Relaxed structures: In4Ga4P3As5

In In4Ga4P3As5, one As atom in 10 (site 3 of 5) was replaced by C, Si or Bi. All runs used one cell of 32 atoms, in which the atoms and the lattice relaxed.

In4Ga4P3As5 (Pm), relaxed in r2SCAN+SOC:
{"group": "Pm", "cell": {"a": 9.75, "b": 4.079, "c": 9.843, "beta": 92.75}, "sites": [["As", "1a", 0.0956, 0, 0.7675], ["As", "1a", 0.5142, 0, 0.871], ["As", "1b", 0.2849, 0.5, 0.1162], ["As", "1b", 0.3527, 0.5, 0.4995], ["As", "1b", 0.7522, 0.5, 0.5914], ["Ga", "1a", 0.4269, 0, 0.0993], ["Ga", "1a", 0.8334, 0, 0.173], ["Ga", "1b", 0.1607, 0.5, 0.3259], ["Ga", "1b", 0.5795, 0.5, 0.4004], ["In", "1a", 0.3359, 0, 0.6632], ["In", "1a", 0.9126, 0, 0.5645], ["In", "1b", 0.0833, 0.5, 0.9288], ["In", "1b", 0.674, 0.5, 0.8449], ["P", "1a", 0.026, 0, 0.3363], ["P", "1a", 0.6108, 0, 0.2704], ["P", "1b", 0.8534, 0.5, 0.0434]]}

In4Ga4P3As5 (Pm), relaxed in HSE06:
{"group": "Pm", "cell": {"a": 9.767, "b": 4.085, "c": 9.852, "beta": 92.85}, "sites": [["As", "1a", 0.2842, 0, 0.1162], ["As", "1a", 0.3528, 0, 0.5002], ["As", "1a", 0.753, 0, 0.5919], ["As", "1b", 0.0962, 0.5, 0.7676], ["As", "1b", 0.5147, 0.5, 0.8707], ["Ga", "1a", 0.1602, 0, 0.3262], ["Ga", "1a", 0.5796, 0, 0.4005], ["Ga", "1b", 0.4265, 0.5, 0.0991], ["Ga", "1b", 0.8333, 0.5, 0.1725], ["In", "1a", 0.083, 0, 0.9283], ["In", "1a", 0.6738, 0, 0.8447], ["In", "1b", 0.336, 0.5, 0.6633], ["In", "1b", 0.9127, 0.5, 0.5649], ["P", "1a", 0.8537, 0, 0.0425], ["P", "1b", 0.0254, 0.5, 0.337], ["P", "1b", 0.6108, 0.5, 0.2704]]}

In4Ga4P3As5 (Pm), relaxed in HISS+SOC:
{"group": "Pm", "cell": {"a": 9.7, "b": 4.054, "c": 9.783, "beta": 92.83}, "sites": [["As", "1a", 0.0964, 0, 0.7677], ["As", "1a", 0.5146, 0, 0.8705], ["As", "1b", 0.284, 0.5, 0.1162], ["As", "1b", 0.353, 0.5, 0.5002], ["As", "1b", 0.7531, 0.5, 0.5919], ["Ga", "1a", 0.4262, 0, 0.0988], ["Ga", "1a", 0.8332, 0, 0.1724], ["Ga", "1b", 0.1603, 0.5, 0.3264], ["Ga", "1b", 0.5798, 0.5, 0.4006], ["In", "1a", 0.3362, 0, 0.6632], ["In", "1a", 0.9129, 0, 0.5654], ["In", "1b", 0.0831, 0.5, 0.9283], ["In", "1b", 0.6737, 0.5, 0.8446], ["P", "1a", 0.0253, 0, 0.3372], ["P", "1a", 0.6106, 0, 0.2702], ["P", "1b", 0.8536, 0.5, 0.0422]]}

C substituting for As (site 3 of 5) in In4Ga4P3As5 (Pm), 1 in 10, relaxed in r2SCAN:
32
Lattice="0 7.9753 0 0.4859 0 -9.7041 -9.7554 -3.9877 0.008" pbc="T T T"
In -5.357 0 -9.173
In -5.076 3.988 -8.872
P 0.042 2.018 -8.338
P 0.042 5.957 -8.338
Ga -1.265 0 -8.14
Ga -1.284 3.988 -8.081
As -5.43 -1.912 -7.345
As -5.43 1.912 -7.345
In -7.918 -1.979 -6.535
In -7.918 1.979 -6.535
P -2.274 0 -5.935
P -2.403 3.988 -5.939
Ga -3.656 1.94 -5.64
Ga -3.656 6.035 -5.64
As -8.264 0 -4.893
As -8.209 3.988 -4.936
Ga -0.823 3.988 -4.159
Ga -0.728 0 -4.094
As -4.708 -1.906 -3.405
As -4.708 1.906 -3.405
In -6.253 3.988 -3.206
In -6.505 0 -2.925
As -0.933 2.017 -2.705
As -0.933 5.958 -2.705
Ga -3.075 1.978 -1.554
Ga -3.075 5.998 -1.554
C -7.454 0 -0.952
As -7.461 3.988 -0.919
In -8.814 -1.736 -0.811
In -8.814 1.736 -0.811
P -3.357 0 -0.227
P -3.272 3.988 -0.244

C substituting for As (site 3 of 5) in In4Ga4P3As5 (Pm), 1 in 10, relaxed in PBEsol:
32
Lattice="0 7.9401 0 0.4858 0 -9.6755 -9.7185 -3.97 0.0097" pbc="T T T"
In -5.338 0 -9.155
In -5.054 3.97 -8.836
P 0.045 2.009 -8.323
P 0.045 5.931 -8.323
Ga -1.255 0 -8.116
Ga -1.278 3.97 -8.056
As -5.411 -1.893 -7.322
As -5.411 1.893 -7.322
In -7.89 -1.973 -6.521
In -7.89 1.973 -6.521
P -2.255 0 -5.922
P -2.403 3.97 -5.929
Ga -3.639 1.927 -5.622
Ga -3.639 6.013 -5.622
As -8.239 0 -4.879
As -8.169 3.97 -4.912
Ga -0.833 3.97 -4.152
Ga -0.725 0 -4.081
As -4.687 -1.884 -3.392
As -4.687 1.884 -3.392
In -6.215 3.97 -3.19
In -6.491 0 -2.917
As -0.926 2.01 -2.694
As -0.926 5.93 -2.694
Ga -3.062 1.967 -1.54
Ga -3.062 5.973 -1.54
C -7.427 0 -0.951
As -7.433 3.97 -0.913
In -8.776 -1.725 -0.808
In -8.776 1.725 -0.808
P -3.349 0 -0.217
P -3.262 3.97 -0.24

C substituting for As (site 3 of 5) in In4Ga4P3As5 (Pm), 1 in 10, relaxed in HSE06:
32
Lattice="0 7.9891 0 0.4973 0 -9.7255 -9.7502 -3.9946 0.0197" pbc="T T T"
In -5.351 0 -9.198
In -5.068 3.995 -8.893
P 0.061 2.022 -8.36
P 0.061 5.967 -8.36
Ga -1.25 0 -8.153
Ga -1.269 3.995 -8.092
As -5.424 -1.914 -7.365
As -5.424 1.914 -7.365
In -7.898 -1.984 -6.547
In -7.898 1.984 -6.547
P -2.268 0 -5.945
P -2.404 3.995 -5.949
Ga -3.656 1.941 -5.642
Ga -3.656 6.048 -5.642
As -8.251 0 -4.895
As -8.19 3.995 -4.935
Ga -0.82 3.995 -4.165
Ga -0.722 0 -4.096
As -4.713 -1.904 -3.405
As -4.713 1.904 -3.405
In -6.235 3.995 -3.2
In -6.502 0 -2.914
As -0.924 2.022 -2.704
As -0.924 5.967 -2.704
Ga -3.071 1.981 -1.549
Ga -3.071 6.008 -1.549
C -7.458 0 -0.949
As -7.463 3.995 -0.921
In -8.793 -1.738 -0.798
In -8.793 1.738 -0.798
P -3.361 0 -0.221
P -3.274 3.995 -0.238

Si substituting for As (site 3 of 5) in In4Ga4P3As5 (Pm), 1 in 10, relaxed in r2SCAN:
32
Lattice="0 8.0679 0 0.4867 0 -9.7765 -9.8853 -4.034 0.0023" pbc="T T T"
In -5.176 0 -8.977
In -5.138 4.034 -8.927
P -0.009 2.008 -8.348
P -0.009 6.06 -8.348
Ga -1.312 0 -8.146
Ga -1.299 4.034 -8.146
As -5.471 -2.006 -7.338
As -5.471 2.006 -7.338
In -8.015 -2.019 -6.606
In -8.015 2.019 -6.606
P -2.37 0 -5.973
P -2.361 4.034 -5.979
Ga -3.669 2.023 -5.659
Ga -3.669 6.044 -5.659
As -8.357 0 -5.026
As -8.36 4.034 -5.009
Ga -0.775 0 -4.178
Ga -0.767 4.034 -4.181
As -4.756 -2.005 -3.458
As -4.756 2.005 -3.458
In -6.391 4.034 -3.269
In -6.43 0 -3.235
As -1.022 2.014 -2.775
As -1.022 6.054 -2.775
Ga -3.15 2.01 -1.57
Ga -3.15 6.058 -1.57
Si -7.5 0 -0.945
As -7.546 4.034 -0.93
In -9.152 -1.947 -0.813
In -9.152 1.947 -0.813
P -3.316 0 -0.233
P -3.316 4.034 -0.246

Si substituting for As (site 3 of 5) in In4Ga4P3As5 (Pm), 1 in 10, relaxed in PBEsol:
32
Lattice="0 8.0355 0 0.4864 0 -9.7465 -9.8493 -4.0177 0.0038" pbc="T T T"
In -5.15 0 -8.946
In -5.117 4.018 -8.897
P -0.006 2 -8.33
P -0.006 6.036 -8.33
Ga -1.303 0 -8.12
Ga -1.289 4.018 -8.122
As -5.452 -1.997 -7.309
As -5.452 1.997 -7.309
In -7.988 -2.011 -6.594
In -7.988 2.011 -6.594
P -2.362 0 -5.96
P -2.35 4.018 -5.966
Ga -3.649 2.017 -5.636
Ga -3.649 6.019 -5.636
As -8.326 0 -5.012
As -8.329 4.018 -4.994
Ga -0.777 0 -4.169
Ga -0.768 4.018 -4.17
As -4.738 -1.996 -3.442
As -4.738 1.996 -3.442
In -6.37 4.018 -3.257
In -6.41 0 -3.227
As -1.021 2.005 -2.766
As -1.021 6.03 -2.766
Ga -3.141 2.002 -1.554
Ga -3.141 6.033 -1.554
Si -7.467 0 -0.94
As -7.518 4.018 -0.925
In -9.117 -1.937 -0.814
In -9.117 1.937 -0.814
P -3.304 0 -0.226
P -3.305 4.018 -0.24

Si substituting for As (site 3 of 5) in In4Ga4P3As5 (Pm), 1 in 10, relaxed in HSE06:
32
Lattice="0 8.0996 0 0.4789 0 -9.7856 -9.8785 -4.0498 -0.0052" pbc="T T T"
In -5.183 0 -8.981
In -5.148 4.05 -8.932
P -0.006 2.018 -8.355
P -0.006 6.082 -8.355
Ga -1.311 0 -8.159
Ga -1.301 4.05 -8.157
As -5.475 -2.015 -7.358
As -5.475 2.015 -7.358
In -8.016 -2.027 -6.612
In -8.016 2.027 -6.612
P -2.372 0 -5.979
P -2.365 4.05 -5.982
Ga -3.675 2.031 -5.67
Ga -3.675 6.069 -5.67
As -8.348 0 -5.048
As -8.349 4.05 -5.03
Ga -0.775 0 -4.181
Ga -0.769 4.05 -4.183
As -4.765 -2.012 -3.459
As -4.765 2.012 -3.459
In -6.428 0 -3.257
In -6.386 4.05 -3.285
As -1.02 2.022 -2.776
As -1.02 6.078 -2.776
Ga -3.158 2.018 -1.567
Ga -3.158 6.081 -1.567
Si -7.486 0 -0.955
As -7.536 4.05 -0.941
In -9.148 -1.958 -0.823
In -9.148 1.958 -0.823
P -3.317 0 -0.232
P -3.319 4.05 -0.244

Bi substituting for As (site 3 of 5) in In4Ga4P3As5 (Pm), 1 in 10, relaxed in r2SCAN:
32
Lattice="0 8.2102 0 0.4679 0 -9.7932 -9.9182 -4.1051 -0.0183" pbc="T T T"
In -5.175 4.105 -8.956
In -5.02 0 -8.787
P -0.058 2.032 -8.339
P -0.058 6.178 -8.339
Ga -1.321 4.105 -8.173
Ga -1.339 0 -8.131
As -5.492 -2.091 -7.334
As -5.492 2.091 -7.334
In -8.066 -2.062 -6.637
In -8.066 2.062 -6.637
P -2.436 0 -5.982
P -2.346 4.105 -5.987
Ga -3.675 2.095 -5.662
Ga -3.675 6.115 -5.662
As -8.386 0 -5.1
As -8.42 4.105 -5.066
Ga -0.814 0 -4.215
Ga -0.752 4.105 -4.175
In -6.336 0 -3.464
As -4.781 2.091 -3.475
As -4.781 6.119 -3.475
In -6.461 4.105 -3.306
As -1.056 2.036 -2.818
As -1.056 6.174 -2.818
Ga -3.174 2.054 -1.583
Ga -3.174 6.157 -1.583
Bi -7.529 0 -0.926
As -7.578 4.105 -0.947
In -9.281 -2.155 -0.833
In -9.281 2.155 -0.833
P -3.277 0 -0.256
P -3.325 4.105 -0.261

Bi substituting for As (site 3 of 5) in In4Ga4P3As5 (Pm), 1 in 10, relaxed in PBEsol:
32
Lattice="0 8.1773 0 0.4672 0 -9.7717 -9.8907 -4.0887 -0.0176" pbc="T T T"
In -5.154 4.089 -8.935
In -4.989 0 -8.755
P -0.056 2.024 -8.327
P -0.056 6.153 -8.327
Ga -1.313 4.089 -8.156
Ga -1.333 0 -8.111
As -5.478 -2.086 -7.311
As -5.478 2.086 -7.311
In -8.045 -2.051 -6.633
In -8.045 2.051 -6.633
P -2.435 0 -5.975
P -2.333 4.089 -5.978
Ga -3.658 2.089 -5.643
Ga -3.658 6.088 -5.643
As -8.36 0 -5.09
As -8.4 4.089 -5.063
Ga -0.817 0 -4.213
Ga -0.749 4.089 -4.168
In -6.317 0 -3.461
As -4.768 2.087 -3.461
As -4.768 6.09 -3.461
In -6.452 4.089 -3.307
As -1.061 2.027 -2.814
As -1.061 6.15 -2.814
Ga -3.17 2.046 -1.566
Ga -3.17 6.131 -1.566
Bi -7.497 0 -0.918
As -7.551 4.089 -0.946
In -9.265 -2.148 -0.836
In -9.265 2.148 -0.836
P -3.262 0 -0.252
P -3.313 4.089 -0.255

Bi substituting for As (site 3 of 5) in In4Ga4P3As5 (Pm), 1 in 10, relaxed in r2SCAN+SOC:
32
Lattice="0 8.2075 0 0.4681 0 -9.7911 -9.9146 -4.1038 -0.018" pbc="T T T"
In -5.173 4.104 -8.954
In -5.017 0 -8.787
P -0.057 2.032 -8.337
P -0.057 6.176 -8.337
Ga -1.32 4.104 -8.171
Ga -1.338 0 -8.129
As -5.49 -2.09 -7.334
As -5.49 2.09 -7.334
In -8.062 -2.06 -6.635
In -8.062 2.06 -6.635
P -2.436 0 -5.981
P -2.345 4.104 -5.986
Ga -3.675 2.094 -5.661
Ga -3.675 6.113 -5.661
As -8.382 0 -5.097
As -8.416 4.104 -5.065
Ga -0.813 0 -4.214
Ga -0.751 4.104 -4.175
In -6.335 0 -3.459
As -4.781 2.091 -3.473
As -4.781 6.117 -3.473
In -6.459 4.104 -3.304
As -1.054 2.036 -2.817
As -1.054 6.172 -2.817
Ga -3.173 2.053 -1.583
Ga -3.173 6.154 -1.583
Bi -7.528 0 -0.924
As -7.576 4.104 -0.946
In -9.278 -2.154 -0.832
In -9.278 2.154 -0.832
P -3.275 0 -0.257
P -3.324 4.104 -0.261

Bi substituting for As (site 3 of 5) in In4Ga4P3As5 (Pm), 1 in 10, relaxed in HSE06:
32
Lattice="0 8.2182 0 0.4782 0 -9.8069 -9.9224 -4.1091 -0.0081" pbc="T T T"
In -5.174 4.109 -8.964
In -5.022 0 -8.799
P -0.039 2.035 -8.353
P -0.039 6.183 -8.353
Ga -1.307 4.109 -8.182
Ga -1.324 0 -8.14
As -5.491 -2.092 -7.348
As -5.491 2.092 -7.348
In -8.059 -2.063 -6.636
In -8.059 2.063 -6.636
P -2.429 0 -5.988
P -2.34 4.109 -5.992
Ga -3.672 2.097 -5.668
Ga -3.672 6.122 -5.668
As -8.381 0 -5.101
As -8.415 4.109 -5.07
Ga -0.807 0 -4.214
Ga -0.746 4.109 -4.174
In -6.336 0 -3.461
As -4.786 2.093 -3.475
As -4.786 6.125 -3.475
In -6.461 4.109 -3.306
As -1.052 2.038 -2.812
As -1.052 6.18 -2.812
Ga -3.177 2.056 -1.576
Ga -3.177 6.163 -1.576
Bi -7.533 0 -0.929
As -7.582 4.109 -0.948
In -9.277 -2.155 -0.821
In -9.277 2.155 -0.821
P -3.335 4.109 -0.252
P -3.287 0 -0.246

Bi substituting for As (site 3 of 5) in In4Ga4P3As5 (Pm), 1 in 10, relaxed in HISS+SOC:
32
Lattice="0 8.1494 0 0.4738 0 -9.7417 -9.8556 -4.0747 -0.0092" pbc="T T T"
In -5.144 4.075 -8.907
In -5.001 0 -8.75
P -0.035 2.018 -8.295
P -0.035 6.132 -8.295
Ga -1.316 0 -8.087
Ga -1.299 4.075 -8.126
As -5.455 -2.073 -7.302
As -5.455 2.073 -7.302
In -8.003 -2.046 -6.59
In -8.003 2.046 -6.59
P -2.41 0 -5.946
P -2.324 4.075 -5.95
Ga -3.65 2.078 -5.634
Ga -3.65 6.072 -5.634
As -8.327 0 -5.067
As -8.36 4.075 -5.034
Ga -0.801 0 -4.181
Ga -0.741 4.075 -4.144
As -4.751 2.074 -3.454
As -4.751 6.075 -3.454
In -6.293 0 -3.443
In -6.414 4.075 -3.288
As -1.045 2.022 -2.789
As -1.045 6.128 -2.789
Ga -3.157 2.038 -1.566
Ga -3.157 6.111 -1.566
Bi -7.484 0 -0.933
As -7.528 4.075 -0.947
In -9.215 -2.138 -0.815
In -9.215 2.138 -0.815
P -3.271 0 -0.243
P -3.315 4.075 -0.248
